Orthorhombic HfGeSi from first principles

This crystal was derived from TiGeSi (F222; itself made from TiSi2 by substitution) by replacing Ti by Hf.

How was it computed?
Structure relaxed by PBEsol in the program VASP. Relaxed separately: the machine-learned potential PET-OMat-S.

Computing times, on virtual CPUs of a shared server
Method | k-points | One run
PBEsol (VASP) | 9×9×9 | not given
MS2 (GPAW) | 9×9×9 | 6.5 min on 4 CPUs
PET-OMat-S | n/a | under 1 s on 1 CPU
One run is the wall time to compute the 6-atom cell from scratch, at fixed geometry with those k-points, plus any analysis of its bands, orbitals and charges, which differs between methods.

The density of states is a broadened average over interpolated bands, and can be 20% or more from the value at the Fermi level itself.

Where are the atoms?
data_HfGeSi
_symmetry_space_group_name_H-M 'F222'
_symmetry_Int_Tables_number 22
_cell_length_a 5.086
_cell_length_b 8.655
_cell_length_c 8.971
_cell_angle_alpha 90
_cell_angle_beta 90
_cell_angle_gamma 90
loop_
_atom_site_label
_atom_site_fract_x
_atom_site_fract_y
_atom_site_fract_z
Si1 0 0.1583 0
Hf1 0 0 0.5
Hf2 0.25 0.25 0.75
Ge1 0.25 0.0905 0.25

What does the calculation predict?
Property | PBEsol | PET-OMat-S
Formation energy (eV/atom) | −0.563 | −0.443
Volume per atom (Å³) | 16.45 | 17.09
Bulk modulus (GPa) | n/a | 124
Density of states at E_F (states/eV per atom) | 0.31 | n/a

It has no band gap in PBEsol, and the states at the Fermi level are mainly Hf d.

What is known of its stability?
At 0 K, PET-OMat-S finds no imaginary vibration in a supercell of 48 atoms.